Relaxed structures: CsKCd2P2

One point defect at a time was put into CsKCd2P2: P vacancy; Cs-on-K antisite; Cs vacancy. The perfect cell has 24 atoms. Its lattice was held, and the atoms relaxed.

A neutral P vacancy in CsKCd2P2 (P-3m1), 24-atom cell, spin-polarized, relaxed in r2SCAN (VASP):
{"group": "P3m1", "cell": {"a": 8.835, "c": 10.738}, "sites": [["Cd", "1a", 0, 0, 0.2722], ["Cd", "1c", "2/3", "1/3", 0.7307], ["Cd", "3d", 0.0015, 0.5008, 0.2701], ["Cd", "3d", 0.1602, 0.3204, 0.7298], ["Cs", "1b", "1/3", "2/3", 0.9928], ["Cs", "3d", 0.3351, 0.1675, 0.0011], ["K", "1b", "1/3", "2/3", 0.506], ["K", "3d", 0.3412, 0.1706, 0.4983], ["P", "1c", "2/3", "1/3", 0.2642], ["P", "3d", 0.0001, 0.5, 0.7311], ["P", "3d", 0.1665, 0.333, 0.2697]]}

A neutral P vacancy in CsKCd2P2 (P-3m1), 24-atom cell, spin-polarized, relaxed in PBEsol (VASP):
{"group": "P3m1", "cell": {"a": 8.758, "c": 10.612}, "sites": [["Cd", "1a", 0, 0, 0.2696], ["Cd", "1c", "2/3", "1/3", 0.7332], ["Cd", "3d", 0.0015, 0.5007, 0.2683], ["Cd", "3d", 0.1612, 0.3224, 0.7315], ["Cs", "1b", "1/3", "2/3", 0.9949], ["Cs", "3d", 0.335, 0.1675, 0.0025], ["K", "1b", "1/3", "2/3", 0.5041], ["K", "3d", 0.3412, 0.1706, 0.4973], ["P", "1c", "2/3", "1/3", 0.2613], ["P", "3d", 0.1665, 0.333, 0.2677], ["P", "3d", 0.5, 0, 0.7338]]}

A neutral Cs-on-K antisite in CsKCd2P2 (P-3m1), 24-atom cell, relaxed in r2SCAN (VASP):
{"group": "P-3m1", "cell": {"a": 8.835, "c": 10.738}, "sites": [["Cd", "2d", "1/3", "2/3", 0.7348], ["Cd", "6i", 0.1672, 0.3343, 0.2648], ["Cs", "1a", 0, 0, 0], ["Cs", "1b", 0, 0, 0.5], ["Cs", "3e", 0, 0.5, 0], ["K", "3f", 0, 0.5, 0.5], ["P", "2d", "1/3", "2/3", 0.2749], ["P", "6i", 0.1676, 0.3352, 0.7408]]}

A neutral Cs-on-K antisite in CsKCd2P2 (P-3m1), 24-atom cell, relaxed in PBEsol (VASP):
{"group": "P-3m1", "cell": {"a": 8.758, "c": 10.612}, "sites": [["Cd", "2d", "1/3", "2/3", 0.7362], ["Cd", "6i", 0.1671, 0.3342, 0.2634], ["Cs", "1a", 0, 0, 0], ["Cs", "1b", 0, 0, 0.5], ["Cs", "3e", 0, 0.5, 0], ["K", "3f", 0, 0.5, 0.5], ["P", "2d", "1/3", "2/3", 0.2728], ["P", "6i", 0.1675, 0.3349, 0.7426]]}

A neutral Cs vacancy in CsKCd2P2 (P-3m1), 24-atom cell, relaxed in r2SCAN (VASP):
{"group": "P-3m1", "cell": {"a": 8.835, "c": 10.738}, "sites": [["Cd", "2d", "1/3", "2/3", 0.7261], ["Cd", "6i", 0.1644, 0.3287, 0.2653], ["Cs", "3e", 0, 0.5, 0], ["K", "1b", 0, 0, 0.5], ["K", "3f", 0, 0.5, 0.5], ["P", "2d", "1/3", "2/3", 0.2631], ["P", "6i", 0.1675, 0.335, 0.722]]}

A neutral Cs vacancy in CsKCd2P2 (P-3m1), 24-atom cell, relaxed in PBEsol (VASP):
{"group": "P-3m1", "cell": {"a": 8.758, "c": 10.612}, "sites": [["Cd", "2d", "1/3", "2/3", 0.7277], ["Cd", "6i", 0.1645, 0.329, 0.2637], ["Cs", "3e", 0, 0.5, 0], ["K", "1b", 0, 0, 0.5], ["K", "3f", 0, 0.5, 0.5], ["P", "2d", "1/3", "2/3", 0.2596], ["P", "6i", 0.1675, 0.335, 0.7235]]}
